Relaxed structures: Hf5Co4Pd

Films of Hf5Co4Pd were cut with (110) or (101) faces. Each has the bulk's composition, and bare surfaces. Indices refer to the conventional cell of the ordered crystal (P4/mmm). On the cubic axes of the simpler crystal in which Co and Pd aren't told apart, (110) is of the type {110} and (101) is of the type {510}. The in-plane lattice was held at the bulk's, and all atoms relaxed.

The (110) surface of Hf5Co4Pd (P4/mmm), 8.8 Å film, spin-polarized, relaxed in r2SCAN:
40
Lattice="16.2116 0 0 0 4.4956 0 0 0 19.6021" pbc="T T F"
Hf 6.319 2.248 6.32
Hf 9.893 2.248 6.32
Hf 0 2.248 6.43
Hf 3.193 2.248 6.424
Hf 13.018 2.248 6.424
Pd 8.106 0 6.525
Co 1.599 0 6.696
Co 4.834 0 6.682
Co 11.377 0 6.682
Co 14.612 0 6.696
Pd 8.106 2.248 8.511
Co 1.603 2.248 8.618
Co 4.865 2.248 8.605
Co 11.346 2.248 8.605
Co 14.609 2.248 8.618
Hf 0 0 8.678
Hf 3.196 0 8.679
Hf 6.37 0 8.651
Hf 9.841 0 8.651
Hf 13.016 0 8.679
Hf 0 2.248 10.924
Hf 3.196 2.248 10.923
Hf 13.016 2.248 10.923
Co 1.603 0 10.984
Co 4.865 0 10.997
Co 11.346 0 10.997
Co 14.609 0 10.984
Hf 6.37 2.248 10.951
Hf 9.841 2.248 10.951
Pd 8.106 0 11.091
Co 1.599 2.248 12.906
Co 4.834 2.248 12.92
Co 11.377 2.248 12.92
Co 14.612 2.248 12.906
Pd 8.106 2.248 13.078
Hf 0 0 13.172
Hf 3.193 0 13.178
Hf 13.018 0 13.178
Hf 6.319 0 13.282
Hf 9.893 0 13.282

The (110) surface of Hf5Co4Pd (P4/mmm), 8.8 Å film, spin-polarized, relaxed in PBEsol:
40
Lattice="16.1135 0 0 0 4.4014 0 0 0 19.6021" pbc="T T F"
Hf 0 2.201 6.474
Hf 3.12 2.201 6.457
Hf 6.229 2.201 6.468
Hf 9.885 2.201 6.468
Hf 12.993 2.201 6.457
Pd 8.057 0 6.695
Co 1.559 0 6.759
Co 4.73 0 6.761
Co 11.383 0 6.761
Co 14.555 0 6.759
Co 1.567 2.201 8.611
Co 4.697 2.201 8.576
Co 11.416 2.201 8.576
Co 14.546 2.201 8.611
Hf 0 0 8.708
Hf 3.117 0 8.699
Hf 6.232 0 8.704
Hf 9.881 0 8.704
Hf 12.997 0 8.699
Pd 8.057 2.201 8.675
Pd 8.057 0 10.927
Hf 0 2.201 10.894
Hf 3.117 2.201 10.903
Hf 6.232 2.201 10.898
Hf 9.881 2.201 10.898
Hf 12.997 2.201 10.903
Co 1.567 0 10.991
Co 4.697 0 11.026
Co 11.416 0 11.026
Co 14.546 0 10.991
Co 1.559 2.201 12.843
Co 4.73 2.201 12.841
Co 11.383 2.201 12.841
Co 14.555 2.201 12.843
Pd 8.057 2.201 12.907
Hf 0 0 13.128
Hf 3.12 0 13.145
Hf 6.229 0 13.134
Hf 9.885 0 13.134
Hf 12.993 0 13.145

The (101) surface of Hf5Co4Pd (P4/mmm), 9.2 Å film, spin-polarized, relaxed in PBEsol:
30
Lattice="16.4113 0 0 0 3.1122 0 0 0 21.5778" pbc="T T F"
Hf 9.956 0 6.62
Hf 13.037 0 7.073
Co 1.492 1.556 7.058
Co 4.287 1.556 7.434
Pd 7.902 1.556 7.64
Hf 16.087 0 7.76
Co 11.335 1.556 7.977
Hf 2.69 0 8.619
Hf 5.8 0 8.699
Co 14.066 1.556 8.895
Hf 9.096 0 9.595
Co 0.632 1.556 9.712
Hf 12.125 0 10.035
Co 4.217 1.556 10.15
Hf 15.231 0 10.789
Pd 7.025 1.556 10.789
Co 9.833 1.556 11.428
Hf 1.925 0 11.543
Co 13.418 1.556 11.866
Hf 4.955 0 11.983
Co 16.396 1.556 12.683
Hf 8.25 0 12.879
Hf 11.361 0 12.959
Co 2.715 1.556 13.6
Hf 14.374 0 13.818
Pd 6.148 1.556 13.938
Co 9.763 1.556 14.144
Hf 1.013 0 14.504
Co 12.559 1.556 14.52
Hf 4.094 0 14.958
